Relaxed structures: Ru2NiGeSi2

Films of Ru2NiGeSi2 with (110) faces were cut to different thicknesses. Each has the bulk's composition, and bare surfaces. Indices refer to the conventional cell of the ordered crystal (P4/mmm). The in-plane lattice was held at the bulk's, and all atoms relaxed.

The (110) surface of Ru2NiGeSi2 (P4/mmm), 4.2 Å film, relaxed in r2SCAN (VASP):
12
Lattice="8.4558 0 0 0 4.1916 0 0 0 15.0924" pbc="T T F"
Ge 4.228 0 6.39
Si 1.365 0 6.538
Si 7.09 0 6.538
Ru 2.699 2.096 6.542
Ru 5.757 2.096 6.542
Ni 0 2.096 6.602
Ni 0 0 8.49
Ru 2.699 0 8.551
Ru 5.757 0 8.551
Si 1.365 2.096 8.555
Si 7.09 2.096 8.555
Ge 4.228 2.096 8.703

The (110) surface of Ru2NiGeSi2 (P4/mmm), 4.2 Å film, relaxed in PBEsol (GPAW):
12
Lattice="8.448 0 0 0 4.1891 0 0 0 15.0924" pbc="T T F"
Ge 4.224 0 6.395
Si 1.367 0 6.529
Si 7.081 0 6.529
Ru 2.703 2.095 6.545
Ru 5.745 2.095 6.545
Ni 0 2.095 6.599
Ni 0 0 8.494
Ru 2.703 0 8.547
Ru 5.745 0 8.547
Si 1.367 2.095 8.564
Si 7.081 2.095 8.564
Ge 4.224 2.095 8.697

The (110) surface of Ru2NiGeSi2 (P4/mmm), 6.3 Å film, relaxed in r2SCAN (VASP):
18
Lattice="8.4558 0 0 0 4.1916 0 0 0 17.1849" pbc="T T F"
Ge 4.228 0 6.102
Si 1.365 0 6.524
Si 7.09 0 6.524
Ru 2.728 2.096 6.59
Ru 5.728 2.096 6.59
Ni 0 2.096 6.691
Ni 0 0 8.592
Ru 2.682 0 8.592
Ru 5.774 0 8.592
Si 1.393 2.096 8.592
Ge 4.228 2.096 8.592
Si 7.063 2.096 8.592
Ni 0 2.096 10.494
Ru 2.728 2.096 10.594
Ru 5.728 2.096 10.594
Si 1.365 0 10.661
Si 7.09 0 10.661
Ge 4.228 0 11.083

The (110) surface of Ru2NiGeSi2 (P4/mmm), 6.3 Å film, relaxed in PBEsol (GPAW):
18
Lattice="8.448 0 0 0 4.1891 0 0 0 17.1849" pbc="T T F"
Ge 4.224 0 6.132
Si 1.371 0 6.515
Si 7.077 0 6.515
Ru 2.734 2.095 6.592
Ru 5.714 2.095 6.592
Ni 0 2.095 6.68
Ni 0 0 8.592
Ru 2.686 0 8.592
Ru 5.762 0 8.592
Si 1.388 2.095 8.592
Ge 4.224 2.095 8.592
Si 7.06 2.095 8.592
Ni 0 2.095 10.505
Ru 2.734 2.095 10.593
Ru 5.714 2.095 10.593
Si 1.371 0 10.67
Si 7.077 0 10.67
Ge 4.224 0 11.053

The (110) surface of Ru2NiGeSi2 (P4/mmm), 8.4 Å film, relaxed in r2SCAN (VASP):
24
Lattice="8.4558 0 0 0 4.1916 0 0 0 19.2773" pbc="T T F"
Ge 4.228 0 6.123
Si 1.336 0 6.517
Si 7.12 0 6.517
Ni 0 2.096 6.638
Ru 2.712 2.096 6.584
Ru 5.744 2.096 6.584
Ge 4.228 2.096 8.522
Ru 2.672 0 8.629
Ru 5.784 0 8.629
Si 1.351 2.096 8.564
Si 7.105 2.096 8.564
Ni 0 0 8.689
Ni 0 2.096 10.588
Ru 2.672 2.096 10.648
Ru 5.784 2.096 10.648
Si 1.351 0 10.713
Si 7.105 0 10.713
Ge 4.228 0 10.755
Ni 0 0 12.64
Ru 2.712 0 12.693
Ru 5.744 0 12.693
Si 1.336 2.096 12.76
Si 7.12 2.096 12.76
Ge 4.228 2.096 13.154

The (110) surface of Ru2NiGeSi2 (P4/mmm), 8.4 Å film, relaxed in PBEsol (GPAW):
24
Lattice="8.448 0 0 0 4.1891 0 0 0 19.2773" pbc="T T F"
Ge 4.224 0 6.16
Si 1.343 0 6.507
Si 7.105 0 6.507
Ni 0 2.095 6.631
Ru 2.718 2.095 6.586
Ru 5.73 2.095 6.586
Ge 4.224 2.095 8.533
Ru 2.677 0 8.626
Ru 5.771 0 8.626
Si 1.351 2.095 8.565
Si 7.097 2.095 8.565
Ni 0 0 8.679
Ni 0 2.095 10.598
Si 1.351 0 10.712
Ge 4.224 0 10.745
Si 7.097 0 10.712
Ru 2.677 2.095 10.651
Ru 5.771 2.095 10.651
Ni 0 0 12.646
Ru 2.718 0 12.691
Ru 5.73 0 12.691
Si 1.343 2.095 12.771
Si 7.105 2.095 12.771
Ge 4.224 2.095 13.117
